Relaxed structures: TiPdPb

One point defect at a time was put into TiPdPb: Ti-on-Pd antisite; Pb-on-Pd antisite; Pb vacancy. The perfect cell has 24 atoms. Its lattice was held, and the atoms relaxed.

A neutral Ti-on-Pd antisite in TiPdPb (F-43m), 24-atom cell, spin-polarized, relaxed in r2SCAN:
{"group": "F-43m", "cell": {"a": 12.536}, "sites": [["Pb", "16e", 0.1252, 0.1252, 0.8748], ["Pb", "16e", 0.1262, 0.1262, 0.3738], ["Pd", "4c", 0.25, 0.25, 0.25], ["Pd", "24f", 0, 0, 0.25], ["Ti", "4d", 0.25, 0.25, 0.75], ["Ti", "16e", 0.1214, 0.1214, 0.6214], ["Ti", "16e", 0.1242, 0.1242, 0.1242]]}

A neutral Ti-on-Pd antisite in TiPdPb (F-43m), 24-atom cell, spin-polarized, relaxed in PBEsol:
{"group": "F-43m", "cell": {"a": 12.457}, "sites": [["Pb", "16e", 0.1257, 0.1257, 0.8743], ["Pb", "16e", 0.1261, 0.1261, 0.3739], ["Pd", "4c", 0.25, 0.25, 0.25], ["Pd", "24f", 0, 0, 0.2498], ["Ti", "4d", 0.25, 0.25, 0.75], ["Ti", "16e", 0.1212, 0.1212, 0.6212], ["Ti", "16e", 0.1243, 0.1243, 0.1243]]}

A neutral Pb-on-Pd antisite in TiPdPb (F-43m), 24-atom cell, spin-polarized, relaxed in r2SCAN:
{"group": "F-43m", "cell": {"a": 12.536}, "sites": [["Pb", "4d", 0.25, 0.25, 0.75], ["Pb", "16e", 0.1145, 0.1145, 0.8855], ["Pb", "16e", 0.1267, 0.1267, 0.3733], ["Pd", "4c", 0.25, 0.25, 0.25], ["Pd", "24f", 0, 0, 0.2534], ["Ti", "16e", 0.1158, 0.1158, 0.6158], ["Ti", "16e", 0.1268, 0.1268, 0.1268]]}

A neutral Pb-on-Pd antisite in TiPdPb (F-43m), 24-atom cell, spin-polarized, relaxed in PBEsol (doubtful):
{"group": "F-43m", "cell": {"a": 12.457}, "sites": [["Pb", "4d", 0.25, 0.25, 0.75], ["Pb", "16e", 0.1139, 0.1139, 0.8861], ["Pb", "16e", 0.127, 0.127, 0.373], ["Pd", "4c", 0.25, 0.25, 0.25], ["Pd", "24f", 0, 0, 0.2538], ["Ti", "16e", 0.1146, 0.1146, 0.6146], ["Ti", "16e", 0.1271, 0.1271, 0.1271]]}

A neutral Pb vacancy in TiPdPb (F-43m), 24-atom cell, relaxed in r2SCAN:
{"group": "F-43m", "cell": {"a": 12.536}, "sites": [["Pb", "4c", 0.25, 0.25, 0.25], ["Pb", "24f", 0, 0, 0.2624], ["Pd", "16e", 0.1224, 0.1224, 0.1224], ["Pd", "16e", 0.1662, 0.1662, 0.6662], ["Ti", "4a", 0, 0, 0], ["Ti", "4b", 0, 0, 0.5], ["Ti", "24g", 0.0054, 0.25, 0.25]]}

A neutral Pb vacancy in TiPdPb (F-43m), 24-atom cell, relaxed in PBEsol:
{"group": "F-43m", "cell": {"a": 12.457}, "sites": [["Pb", "4c", 0.25, 0.25, 0.25], ["Pb", "24f", 0, 0, 0.2631], ["Pd", "16e", 0.1223, 0.1223, 0.1223], ["Pd", "16e", 0.1678, 0.1678, 0.6679], ["Ti", "4a", 0, 0, 0], ["Ti", "4b", 0, 0, 0.5], ["Ti", "24g", 0.0061, 0.25, 0.25]]}
